Relaxed structures: CuVO3

In CuVO3, a fraction x of the Cu atoms was replaced by Ag. Every composition used one cell of 10 atoms with 2 of these sites, and the atoms and the lattice relaxed.

CuVO3 (R-3), relaxed in PBEsol+U (Quantum ESPRESSO):
{"group": "R-3", "cell": {"a": 4.951, "c": 14.315}, "sites": [["Cu", "6c", 0, 0, 0.14], ["O", "18f", 0.0075, 0.6314, 0.9259], ["V", "6c", 0, 0, 0.3544]]}

CuVO3 (R-3), relaxed in PBE0 (our DFT code):
{"group": "R-3", "cell": {"a": 4.935, "c": 14.523}, "sites": [["Cu", "6c", 0, 0, 0.1382], ["O", "18f", 0.0028, 0.3748, 0.927], ["V", "6c", 0, 0, 0.3562]]}

CuVO3 (R-3), relaxed in LDA (CP2K):
{"group": "R-3", "cell": {"a": 4.871, "c": 13.81}, "sites": [["Cu", "6c", 0, 0, 0.1418], ["O", "18f", 0.0104, 0.3693, 0.9231], ["V", "6c", 0, 0, 0.354]]}

CuAgV2O6 (R3), relaxed in PBEsol (our DFT code):
{"group": "R3", "cell": {"a": 4.984, "c": 14.801}, "sites": [["Ag", "3a", 0, 0, 0.1402], ["Cu", "3a", 0, 0, 0.8601], ["O", "9b", 0.0003, 0.3551, 0.9283], ["O", "9b", 0.0716, 0.7283, 0.4058], ["V", "3a", 0, 0, 0.3521], ["V", "3a", 0, 0, 0.6453]]}

CuAgV2O6 (R3), relaxed in PBEsol+U (Quantum ESPRESSO):
{"group": "R3", "cell": {"a": 4.996, "c": 15.151}, "sites": [["Ag", "3a", 0, 0, 0.1418], ["Cu", "3a", 0, 0, 0.8614], ["O", "9b", 0.0033, 0.3687, 0.9297], ["O", "9b", 0.0654, 0.7235, 0.4033], ["V", "3a", 0, 0, 0.3514], ["V", "3a", 0, 0, 0.6464]]}

CuAgV2O6 (R3), relaxed in PBE0 (our DFT code) (doubtful: it relaxed to a cell whose proportions differ from the given one's by over 8%):
{"group": "R3", "cell": {"a": 5.006, "c": 16.313}, "sites": [["Ag", "3a", 0, 0, 0.8581], ["Cu", "3a", 0, 0, 0.1058], ["O", "9b", 0.0004, 0.6133, 0.9403], ["O", "9b", 0.0026, 0.3778, 0.0697], ["V", "3a", 0, 0, 0.356], ["V", "3a", 0, 0, 0.65]]}

CuAgV2O6 (R3), relaxed in LDA (CP2K):
{"group": "R3", "cell": {"a": 4.945, "c": 14.584}, "sites": [["Ag", "3a", 0, 0, 0.1396], ["Cu", "3a", 0, 0, 0.859], ["O", "9b", 0.0023, 0.3555, 0.9282], ["O", "9b", 0.0719, 0.7271, 0.4065], ["V", "3a", 0, 0, 0.3514], ["V", "3a", 0, 0, 0.6458]]}

AgVO3 (R-3), relaxed in PBE0 (our DFT code):
{"group": "R-3", "cell": {"a": 5.019, "c": 16.618}, "sites": [["Ag", "6c", 0, 0, 0.1451], ["O", "18f", 0.0001, 0.3905, 0.9358], ["V", "6c", 0, 0, 0.353]]}

AgVO3 (R-3), relaxed in LDA (CP2K):
{"group": "R-3", "cell": {"a": 4.959, "c": 15.807}, "sites": [["Ag", "6c", 0, 0, 0.1442], ["O", "18f", 0.0071, 0.6191, 0.9331], ["V", "6c", 0, 0, 0.3514]]}
